Relaxed structures: MnNi3Se4

In MnNi3Se4, one Se atom in 16 was replaced by S or As. All runs used one cell of 32 atoms, in which the atoms and the lattice relaxed.

MnNi3Se4 (P-43m), relaxed in r2SCAN (our DFT code):
{"group": "P-43m", "cell": {"a": 5.322}, "sites": [["Mn", "1b", 0.5, 0.5, 0.5], ["Ni", "3c", 0, 0.5, 0.5], ["Se", "4e", 0.2521, 0.2521, 0.7479]]}

MnNi3Se4 (P-43m), relaxed in GAM (VASP):
{"group": "P-43m", "cell": {"a": 5.425}, "sites": [["Mn", "1b", 0.5, 0.5, 0.5], ["Ni", "3c", 0, 0.5, 0.5], ["Se", "4e", 0.2559, 0.2559, 0.7441]]}

MnNi3Se4 (P-43m), relaxed in HSE06 (our DFT code):
{"group": "P-43m", "cell": {"a": 5.316}, "sites": [["Mn", "1b", 0.5, 0.5, 0.5], ["Ni", "3c", 0, 0.5, 0.5], ["Se", "4e", 0.2552, 0.2552, 0.7448]]}

S substituting for Se in MnNi3Se4 (P-43m), 1 in 16, relaxed in r2SCAN (our DFT code):
{"group": "R3m", "cell": {"a": 14.998, "c": 9.222}, "sites": [["Mn", "3a", 0, 0, 0.5001], ["Mn", "9b", 0.0014, 0.5007, 0.5], ["Ni", "9b", 0.0806, 0.1611, 0.6698], ["Ni", "9b", 0.1671, 0.0835, 0.3343], ["Ni", "18c", 0.0831, 0.4156, 0.6664], ["S", "3a", 0, 0, 0.732], ["Se", "9b", 0.0009, 0.5005, 0.748], ["Se", "9b", 0.0831, 0.1663, 0.4184], ["Se", "9b", 0.1685, 0.0843, 0.0849], ["Se", "18c", 0.0002, 0.2489, 0.7506]]}

S substituting for Se in MnNi3Se4 (P-43m), 1 in 16, relaxed in PBEsol (our DFT code):
{"group": "R3m", "cell": {"a": 14.843, "c": 9.138}, "sites": [["Mn", "3a", 0, 0, 0.5], ["Mn", "9b", 0.0014, 0.5007, 0.5001], ["Ni", "9b", 0.0807, 0.1613, 0.6699], ["Ni", "9b", 0.1671, 0.0836, 0.3343], ["Ni", "18c", 0.0832, 0.4155, 0.6661], ["S", "3a", 0, 0, 0.7337], ["Se", "9b", 0.0011, 0.5005, 0.7503], ["Se", "9b", 0.084, 0.168, 0.4179], ["Se", "9b", 0.1668, 0.0834, 0.0844], ["Se", "18c", 0.0853, 0.4171, 0.4164]]}

S substituting for Se in MnNi3Se4 (P-43m), 1 in 16, relaxed in GAM (VASP):
{"group": "R3m", "cell": {"a": 15.265, "c": 9.399}, "sites": [["Mn", "3a", 0, 0, 0.5008], ["Mn", "9b", 0.001, 0.5005, 0.5001], ["Ni", "9b", 0.0802, 0.1605, 0.67], ["Ni", "9b", 0.1667, 0.0834, 0.3339], ["Ni", "18c", 0.0832, 0.4157, 0.6663], ["S", "3a", 0, 0, 0.7281], ["Se", "9b", 0.0007, 0.5003, 0.744], ["Se", "9b", 0.0818, 0.1637, 0.4201], ["Se", "9b", 0.1706, 0.0853, 0.0859], ["Se", "18c", 0.0028, 0.2502, 0.752]]}

S substituting for Se in MnNi3Se4 (P-43m), 1 in 16, relaxed in HSE06 (our DFT code):
{"group": "R3m", "cell": {"a": 14.966, "c": 9.212}, "sites": [["Mn", "3a", 0, 0, 0.5004], ["Mn", "9b", 0.0015, 0.5007, 0.5001], ["Ni", "9b", 0.0805, 0.161, 0.6697], ["Ni", "9b", 0.1673, 0.0837, 0.3346], ["Ni", "18c", "1/12", 0.4155, 0.666], ["S", "3a", 0, 0, 0.7291], ["Se", "9b", 0.0014, 0.5007, 0.7448], ["Se", "9b", 0.0822, 0.1644, 0.4196], ["Se", "9b", 0.1705, 0.0852, 0.0865], ["Se", "18c", 0.0021, 0.2499, 0.7514]]}

As substituting for Se in MnNi3Se4 (P-43m), 1 in 16, relaxed in r2SCAN (our DFT code):
{"group": "R3m", "cell": {"a": 15.046, "c": 9.239}, "sites": [["As", "3a", 0, 0, 0.7426], ["Mn", "3a", 0, 0, 0.4971], ["Mn", "9b", 0.0011, 0.5005, 0.5008], ["Ni", "9b", 0.0839, 0.1677, 0.6661], ["Ni", "9b", 0.1687, 0.0844, 0.3338], ["Ni", "18c", 0.0835, 0.416, 0.6667], ["Se", "9b", 0.0016, 0.5008, 0.7486], ["Se", "9b", 0.0823, 0.1645, 0.4163], ["Se", "9b", 0.1687, 0.0843, 0.0854], ["Se", "18c", 0.0006, 0.2498, 0.7511]]}

As substituting for Se in MnNi3Se4 (P-43m), 1 in 16, relaxed in PBEsol (our DFT code):
{"group": "R3m", "cell": {"a": 14.879, "c": 9.161}, "sites": [["As", "3a", 0, 0, 0.7458], ["Mn", "3a", 0, 0, 0.4968], ["Mn", "9b", 0.0013, 0.5006, 0.5011], ["Ni", "9b", 0.084, 0.168, 0.6653], ["Ni", "9b", 0.1688, 0.0844, 0.3338], ["Ni", "18c", 0.0834, 0.4157, 0.6667], ["Se", "9b", 0.0018, 0.5009, 0.7508], ["Se", "9b", 0.0833, 0.1665, 0.4152], ["Se", "9b", 0.167, 0.0835, 0.085], ["Se", "18c", 0.0847, 0.4167, 0.4173]]}

As substituting for Se in MnNi3Se4 (P-43m), 1 in 16, relaxed in GAM (VASP):
{"group": "R3m", "cell": {"a": 15.323, "c": 9.423}, "sites": [["As", "3a", 0, 0, 0.739], ["Mn", "3a", 0, 0, 0.4972], ["Mn", "9b", 0.0009, 0.5004, 0.5009], ["Ni", "9b", 0.0838, 0.1676, 0.6658], ["Ni", "9b", 0.1686, 0.0843, 0.3335], ["Ni", "18c", 0.0836, 0.416, 0.6667], ["Se", "9b", 0.0015, 0.5007, 0.7443], ["Se", "9b", 0.0811, 0.1622, 0.4178], ["Se", "9b", 0.171, 0.0855, 0.0869], ["Se", "18c", 0.0032, 0.251, 0.7526]]}

As substituting for Se in MnNi3Se4 (P-43m), 1 in 16, relaxed in HSE06 (our DFT code):
{"group": "R3m", "cell": {"a": 15.013, "c": 9.238}, "sites": [["As", "3a", 0, 0, 0.7357], ["Mn", "3a", 0, 0, 0.4942], ["Mn", "9b", 0.0013, 0.5007, 0.5011], ["Ni", "9b", 0.0848, 0.1696, 0.6661], ["Ni", "9b", 0.1697, 0.0849, 0.3341], ["Ni", "18c", 0.0838, 0.4158, 0.6666], ["Se", "9b", 0.0026, 0.5013, 0.746], ["Se", "9b", 0.0809, 0.1618, 0.4176], ["Se", "9b", 0.1703, 0.0851, 0.087], ["Se", "18c", 0.0015, 0.2509, 0.7524]]}
